Relaxed structures: Li2MgCd

Films of Li2MgCd with (110) faces were cut to different thicknesses. Each has the bulk's composition, and bare surfaces. The in-plane lattice was held at the bulk's, and all atoms relaxed.

The (110) surface of Li2MgCd (Fm-3m), 4.7 Å film, relaxed in PBE (VASP):
8
Lattice="4.7326 0 0 0 6.6929 0 0 0 15.3665" pbc="T T F"
Li 0 1.601 6.013
Li 0 5.092 6.013
Cd 2.366 0 6.84
Mg 2.366 3.346 6.795
Cd 0 3.346 8.527
Mg 0 0 8.571
Li 2.366 1.746 9.354
Li 2.366 4.947 9.354

The (110) surface of Li2MgCd (Fm-3m), 7.1 Å film, relaxed in PBE (VASP):
12
Lattice="4.7326 0 0 0 6.6929 0 0 0 17.7329" pbc="T T F"
Li 0 1.596 6.348
Li 0 5.097 6.348
Mg 2.366 3.346 6.544
Cd 2.366 0 6.667
Mg 0 0 8.866
Li 2.366 1.72 8.866
Cd 0 3.346 8.866
Li 2.366 4.973 8.866
Cd 2.366 0 11.066
Mg 2.366 3.346 11.189
Li 0 1.596 11.385
Li 0 5.097 11.385

The (110) surface of Li2MgCd (Fm-3m), 9.5 Å film, relaxed in PBE (VASP):
16
Lattice="4.7326 0 0 0 6.6929 0 0 0 20.0993" pbc="T T F"
Li 0 1.607 6.13
Li 0 5.086 6.13
Cd 2.366 0 6.693
Mg 2.366 3.346 6.716
Mg 0 0 8.551
Cd 0 3.346 8.594
Li 2.366 1.677 9.121
Li 2.366 5.016 9.121
Li 0 1.669 10.979
Li 0 5.023 10.979
Cd 2.366 0 11.505
Mg 2.366 3.346 11.549
Mg 0 0 13.383
Cd 0 3.346 13.406
Li 2.366 1.739 13.97
Li 2.366 4.954 13.97

The (110) surface of Li2MgCd (Fm-3m), 11.8 Å film, relaxed in PBE (VASP):
20
Lattice="4.7326 0 0 0 6.6929 0 0 0 22.4658" pbc="T T F"
Li 0 1.606 6.247
Li 0 5.087 6.247
Mg 2.366 3.346 6.644
Cd 2.366 0 6.679
Cd 0 3.346 8.729
Mg 0 0 8.763
Li 2.366 1.68 8.976
Li 2.366 5.013 8.976
Cd 2.366 0 11.233
Li 0 1.682 11.233
Mg 2.366 3.346 11.233
Li 0 5.011 11.233
Li 2.366 1.68 13.49
Li 2.366 5.013 13.49
Mg 0 0 13.703
Cd 0 3.346 13.737
Cd 2.366 0 15.787
Mg 2.366 3.346 15.822
Li 0 1.606 16.219
Li 0 5.087 16.219
